Crystal record: ScAl3Ir4 (Im-3m)

ScAl3Ir4 was built from ScIr (Pm-3m) by replacing 75% of the Sc by Al in an ordered pattern.

How was it computed?
The geometry is from PBEsol (VASP, 450 eV cutoff) under symmetry constraints. Values from the machine-learned potential PET-OMAD-S follow a separate relaxation.

Computing times, on virtual CPUs of a shared Intel Xeon server
Method | k-points | One run
PBEsol (VASP) | 9×9×9 | 43 s on 1 CPU
TPSS (VASP) | 9×9×9 | 4.7 min on 1 CPU
PET-OMAD-S | n/a | under 1 s on 1 CPU
One run is the wall time to compute the 8-atom cell from scratch, at fixed geometry with those k-points, plus any analysis of its bands, orbitals and charges, which differs between methods.

The thermal expansion is from quasi-harmonic theory to first order, for the perfect crystal. Against 85 measured crystals, PBEsol's mean coefficient was typically 8% off in insulators and 12% in metals, mostly too low, and one time in ten a quarter off or more. The phonons were computed in supercells, with k-meshes of their own and a smearing of 0.3 eV. The learned potential's expansion is only a rough guide: typically 10% off PBEsol's, and at times a third or more. A metal's electrons add a small part, which the learned potential leaves out. The heat capacity is that of harmonic phonons and any free electrons at the static lattice, with the work of expansion. Against 97 measured crystals, PBEsol's heat capacity was typically 1.5% off, and one time in ten 5% or more.

Where are the atoms?
{"space_group": "Im-3m (No. 229)", "abc_angstrom": [6.079, 6.079, 6.079], "angles": [90, 90, 90], "sites": [["Al", "6b", 0, 0, 0.5], ["Sc", "2a", 0, 0, 0], ["Ir", "8c", 0.25, 0.25, 0.25]]}

What does the calculation predict?
Property | PBEsol | PET-OMAD-S
Formation energy (eV/atom) | −0.959 | −0.953
Volume per atom (Å³) | 14.04 | 14.03
Mean linear thermal expansion coefficient at 300 K (10⁻⁶/K) | 7.83 | 7.59
Heat capacity at constant pressure at 300 K (J/(K·mol of atoms)) | 22.9 | 22.8

It has no band gap in PBEsol, and the states at the Fermi level are mainly Ir d.

What is known of its stability?
At 0 K, PBEsol finds no imaginary vibration at the zone centre.